Crystal record: Ag4TeS5 (I4/m)

Ag4TeS5 was derived from Ag4TeSe5 (I4/m) by replacing Se by S.

Structure relaxed by r2SCAN in the program VASP. Relaxed separately: PBEsol (VASP) and the machine-learned potential PET-OMat-S.

Computing times, on virtual CPUs of a shared Intel Xeon server
Method | k-points | One run
r2SCAN (VASP) | 7×7×7 | 4.1 min on 2 CPUs
PBEsol (VASP) | 7×7×7 | 3.9 min on 1 CPU
LAK (VASP) | 7×7×7 | 3 min on 6 CPUs
HSE06 (VASP) | 6×6×6 | 36 min on 16 CPUs
PET-OMat-S | n/a | under 1 s on 1 CPU
One run is the wall time to compute the 10-atom cell from scratch, at fixed geometry with those k-points, plus any analysis of its bands, orbitals and charges, which differs between methods. HSE06 (VASP) takes its exact exchange from every second k-point along each axis.

A machine-learned potential finds that this structure, once disturbed, distorts and gains at least 6 meV per atom. The formation energy's elemental references include the S8 molecule. Optical values are for the mean permittivity over polarisations, from direct transitions, broadened by 0.1 eV or more, and lack excitons, local fields and phonons. They have a k-mesh of their own (10×10×10), which can leave them a few per cent off. Free electrons have Gaussian fillings of 0.2 eV here, and an assumed damping of 0.1 eV. In tests on known metals, the reflectance of orange or red light was typically 5 points off, but up to 30 in coloured ones such as copper and gold. In tests on known crystals, the index and extinction at 193 nm were typically 0.1 off, and at times 0.6.

The crystal is tetragonal (I4/m). Its primitive cell in extended XYZ format, in Å:
10
Lattice="-4.2849 4.2849 2.6426 4.2849 -4.2849 2.6426 4.2849 4.2849 -2.6426" pbc="T T T"
S 0 0 2.643
S 6.049 0.715 0
S -1.764 3.569 2.643
S 0.715 2.52 0
S 3.569 1.764 2.643
Ag 3.409 1.743 0
Ag 0.876 2.542 2.643
Ag 1.743 5.161 0
Ag 2.542 -0.876 2.643
Te 0 0 0

Property | Method and value
Formation energy (eV/atom) | r2SCAN gives −0.046, PBEsol gives −0.030, PET-OMat-S gives 0.027
Volume per atom (Å³) | r2SCAN gives 19.41, PBEsol gives 18.49, PET-OMat-S gives 19.74
Reflectance at 589 nm (%) | r2SCAN gives 31.9, PBEsol gives 50.9
Refractive index at 589 nm | r2SCAN gives 2.67, PBEsol gives 3.02
Extinction coefficient at 193 nm | r2SCAN gives 1.70, PBEsol gives 1.71

It has no band gap in r2SCAN, and the states at the Fermi level are mainly S p and Ag d. It has none in HSE06 either. LAK in the program VASP disagrees on the volume per atom, giving 21.21 Å³.

At 0 K, PET-OMat-S finds it unstable, with imaginary vibration in a supercell of 80 atoms (down to 66i cm⁻¹).